Crystal record: VW2MoSi8 (Pmmm)

VW2MoSi8 was built from TaW2MoSi8 (Pmmm; itself made from WMoSi4 by substitution) by replacing Ta by V.

r2SCAN: meta-GGA DFT, gave the structure
HSE06: hybrid DFT, relaxed for itself
PBEsol: plane-wave DFT, relaxed for itself

Computing times, on virtual CPUs of a shared AMD EPYC server
Method | k-points | One run
r2SCAN | 9×5×4 | 44 s on 1 CPU
PBEsol | 9×5×4 | 31 s on 1 CPU
r2SCAN+D3(BJ) | 9×5×4 | 2.5 min on 1 CPU
HSE06 | 9×5×4 | 54 s on 4 CPUs
One run is the wall time to compute the 12-atom cell from scratch, at fixed geometry with those k-points, plus any analysis of its bands, orbitals and charges, which differs between methods.

The resistivity is only the part that phonons cause in a perfect, ordered crystal, by the Boltzmann equation with harmonic phonons and no thermal expansion. In tests, half of 74 compounds measured 1.1 to 2 times r2SCAN's value, or 1.2 to 2.1 times PBEsol's, in part from their defects. A quarter measured more, carbides often several times as much, and a few about a third less than was computed. Spin-orbit coupling is left out, and can matter with W: in tests with Ta, W, Re, Ir and Pt, leaving it out put the resistivity 4 to 36% low. The mean over directions is the inverse of the mean conductivity, and is near a polycrystal's value. HSE06 tends to make a metal's bands too wide and its moments too large, so a GGA is often nearer to measurement.

The crystal is orthorhombic (Pmmm). Its primitive cell in fractional coordinates:
a, b, c = 3.188, 6.364, 7.8 Å; α, β, γ = 90°, 90°, 90°
Si 0.5 0.2557 0.162
Si 0 0 0.6677
Si 0 0 0.3323
Si 0.5 0.2557 0.838
Si 0.5 0.7443 0.162
Si 0 0.5 0.6694
Si 0 0.5 0.3306
Si 0.5 0.7443 0.838
Mo 0 0 0
V 0 0.5 0
W 0.5 0.2502 0.5
W 0.5 0.7498 0.5

Method | Formation energy (eV/atom) | Volume per atom (Å³) | Resistivity from phonons at 300 K (mean over directions), in μΩ cm | Bulk modulus (GPa)
r2SCAN | −0.376 | 13.19 | 26.0 | n/a
HSE06 | −0.441 | 13.10 | n/a | n/a
PBEsol | −0.513 | 13.13 | 24.3 | 217

It has no band gap in r2SCAN, and the states at the Fermi level are mainly V d and W d. It has none in HSE06 either.

At 0 K, r2SCAN finds no imaginary vibration in a supercell of 192 atoms.